Relaxed structures: HfSSe

Shear strain was applied to HfSSe between [010] and [001]. The strain is the decrease of the right angle between them, in hundredths of a radian. Indices refer to the conventional cell of the ordered crystal (C2/m). On the hexagonal axes of the simpler crystal in which S and Se aren't told apart, [001] is of the type <10-10> and [010] is of the type <11-20>. Only the atoms relaxed in the strained cells.

HfSSe (C2/m), relaxed in optB88-vdW (CP2K):
{"group": "C2/m", "cell": {"a": 13.595, "b": 3.689, "c": 6.38, "beta": 116.74}, "sites": [["Hf", "2a", 0, 0, 0], ["Hf", "2d", 0, 0.5, 0.5], ["S", "4i", 0.116, 0, 0.7789], ["Se", "4i", 0.1327, 0.5, 0.2926]]}

HfSSe (C2/m), +0.75% shear strain between [010] and [001], relaxed in PBE+D3(BJ) (VASP):
{"group": "P-1", "cell": {"a": 3.656, "b": 6.322, "c": 6.956, "alpha": 116.02, "beta": 105.04, "gamma": 90.43}, "sites": [["Hf", "1a", 0, 0, 0], ["Hf", "1e", 0.5, 0.5, 0], ["S", "2i", 0.1199, 0.7828, 0.2378], ["Se", "2i", 0.3637, 0.7031, 0.7291]]}

HfSSe (C2/m), +0.75% shear strain between [010] and [001], relaxed in optB88-vdW (CP2K):
{"group": "P-1", "cell": {"a": 3.689, "b": 6.38, "c": 7.038, "alpha": 115.63, "beta": 105.0, "gamma": 90.43}, "sites": [["Hf", "1a", 0, 0, 0], ["Hf", "1e", 0.5, 0.5, 0], ["S", "2i", 0.1169, 0.7789, 0.232], ["Se", "2i", 0.3665, 0.7074, 0.7345]]}

HfSSe (C2/m), +1.5% shear strain between [010] and [001], relaxed in PBE+D3(BJ) (VASP):
{"group": "P-1", "cell": {"a": 3.656, "b": 6.322, "c": 6.95, "alpha": 115.92, "beta": 104.86, "gamma": 90.86}, "sites": [["Hf", "1a", 0, 0, 0], ["Hf", "1e", 0.5, 0.5, 0], ["S", "2i", 0.121, 0.7828, 0.2378], ["Se", "2i", 0.3627, 0.7031, 0.7291]]}

HfSSe (C2/m), +1.5% shear strain between [010] and [001], relaxed in optB88-vdW (CP2K):
{"group": "P-1", "cell": {"a": 3.689, "b": 6.38, "c": 7.032, "alpha": 115.53, "beta": 104.82, "gamma": 90.86}, "sites": [["Hf", "1a", 0, 0, 0], ["Hf", "1e", 0.5, 0.5, 0], ["S", "2i", 0.1177, 0.7789, 0.232], ["Se", "2i", 0.3657, 0.7074, 0.7345]]}

HfSSe (C2/m), +2.25% shear strain between [010] and [001], relaxed in PBE+D3(BJ) (VASP):
{"group": "P-1", "cell": {"a": 3.657, "b": 6.322, "c": 6.944, "alpha": 115.82, "beta": 104.68, "gamma": 91.29}, "sites": [["Hf", "1a", 0, 0, 0], ["Hf", "1e", 0.5, 0.5, 0], ["S", "2i", 0.122, 0.7828, 0.2378], ["Se", "2i", 0.3618, 0.7031, 0.7291]]}

HfSSe (C2/m), +2.25% shear strain between [010] and [001], relaxed in r2SCAN+rVV10 (VASP):
{"group": "P-1", "cell": {"a": 3.686, "b": 6.376, "c": 7.067, "alpha": 115.58, "beta": 104.53, "gamma": 91.29}, "sites": [["Hf", "1a", 0, 0, 0], ["Hf", "1e", 0.5, 0.5, 0], ["S", "2i", 0.1174, 0.7788, 0.2291], ["Se", "2i", 0.3668, 0.7077, 0.7388]]}

HfSSe (C2/m), +2.25% shear strain between [010] and [001], relaxed in optB88-vdW (CP2K):
{"group": "P-1", "cell": {"a": 3.689, "b": 6.38, "c": 7.026, "alpha": 115.43, "beta": 104.64, "gamma": 91.29}, "sites": [["Hf", "1a", 0, 0, 0], ["Hf", "1e", 0.5, 0.5, 0], ["S", "2i", 0.1186, 0.7789, 0.232], ["Se", "2i", 0.3649, 0.7073, 0.7345]]}
